Computed properties of IrCoSi2 (Pmc21)

IrCoSi2 was modelled from PtPdSi2 (Pmc21; itself made from PtSi by substitution) by replacing Pd by Co, then replacing Pt by Ir.

Method
VASP relaxed the cell in PBE, with PBE PAW potentials (Si, Co, Ir), a 450 eV cutoff, Gaussian smearing of 0.1 eV. That geometry also served for r2SCAN (VASP). A copy was also relaxed with the machine-learned potential MACE-MPA-0.

Computing times, on virtual CPUs of a shared server
Method | k-points | One run
PBE (VASP) | 11×7×7 | 2.2 min on 1 CPU
r2SCAN (VASP) | 11×7×7 | 5 min on 4 CPUs
MACE-MPA-0 | n/a | under 1 s on 1 CPU
One run is the wall time to compute the 8-atom cell from scratch, at fixed geometry with those k-points, plus any analysis of its bands, orbitals and charges, which differs between methods.

The density of states is a broadened average over interpolated bands, and can be 20% or more from the value at the Fermi level itself. The properties listed below are for a state with no moment on Co.

Properties
Method | Formation energy (eV/atom) | Volume per atom (Å³) | Bulk modulus (GPa) | Density of states within 0.4 eV of E_F (states/eV per atom)
PBE | −0.616 | 12.90 | n/a | 0.42
MACE-MPA-0 | −0.607 | 13.02 | 187 | n/a
r2SCAN | n/a | n/a | n/a | 0.36

It has no band gap in PBE, and the states at the Fermi level are mainly Co d and Ir d.

Stability
At 0 K, MACE-MPA-0 finds no imaginary vibration in a supercell of 32 atoms.

Structure
The crystal is orthorhombic (Pmc21). Its primitive cell in extended XYZ format, in Å:
8
Lattice="3.0248 0 0 0 6.2136 0 0 0 5.4916" pbc="T T T"
Si 1.512 4.907 1.74
Si 0 4.174 3.769
Si 1.512 1.307 4.486
Si 0 2.039 1.023
Co 1.512 2.839 2.725
Co 1.512 3.374 5.471
Ir 0 0.362 2.749
Ir 0 5.852 0.003